Computed properties of TiTaWSi6 (P2)

This crystal was modelled from TiTaVSi6 (P2; itself made from TaSi2 by substitution) by replacing V by W.

VASP relaxed the cell in r2SCAN, with PBE PAW potentials (Si, Ti_sv, Ta_pv, W_sv), a 500 eV cutoff, Gaussian smearing of 0.1 eV. A copy was also relaxed with PBEsol (VASP) and the machine-learned potential SevenNet-l3i5.

Computing times, on virtual CPUs of a shared AMD EPYC server
Method | k-points | One run
r2SCAN (VASP) | 8×5×8 | not given
r2SCAN (GPAW) | 8×5×8 | 7.5 min on 8 CPUs
PBEsol (VASP) | 8×5×8 | not given
rSCAN (Quantum ESPRESSO) | 8×5×8 | not given
SevenNet-l3i5 | n/a | under 1 s on 1 CPU
One run is the wall time to compute the 9-atom cell from scratch, at fixed geometry with those k-points, plus any analysis of its bands, orbitals and charges, which differs between methods.

The density of states is a broadened average over interpolated bands, and can be 20% or more from the value at the Fermi level itself.

The crystal is monoclinic (P2). Its primitive cell in POSCAR format:
TiTaWSi6
1.0
-4.7156 0 0.0062
0 -6.4968 0
2.3847 0 4.0796
Si Ti W Ta
6 1 1 1
Direct
0.8439 0.0029 0.6903
0.6791 0.6668 0.8398
0.1649 0.3305 0.8394
0.1561 0.0029 0.3097
0.3209 0.6668 0.1602
0.8351 0.3305 0.1606
0.5 0.9984 0
0.5 0.3328 0.5
0 0.6683 0.5

Formation energy (eV/atom): r2SCAN gives −0.420, PBEsol gives −0.565, SevenNet-l3i5 gives −0.455
Volume per atom (Å³): r2SCAN gives 13.90, PBEsol gives 13.80, SevenNet-l3i5 gives 14.13
Bulk modulus (GPa): SevenNet-l3i5 gives 177
Density of states at E_F (states/eV per atom): r2SCAN gives 0.31, PBEsol gives 0.35

It has no band gap in r2SCAN, and the states at the Fermi level are mainly Ti d, W d and Ta d.

At 0 K, SevenNet-l3i5 finds no imaginary vibration in a supercell of 72 atoms.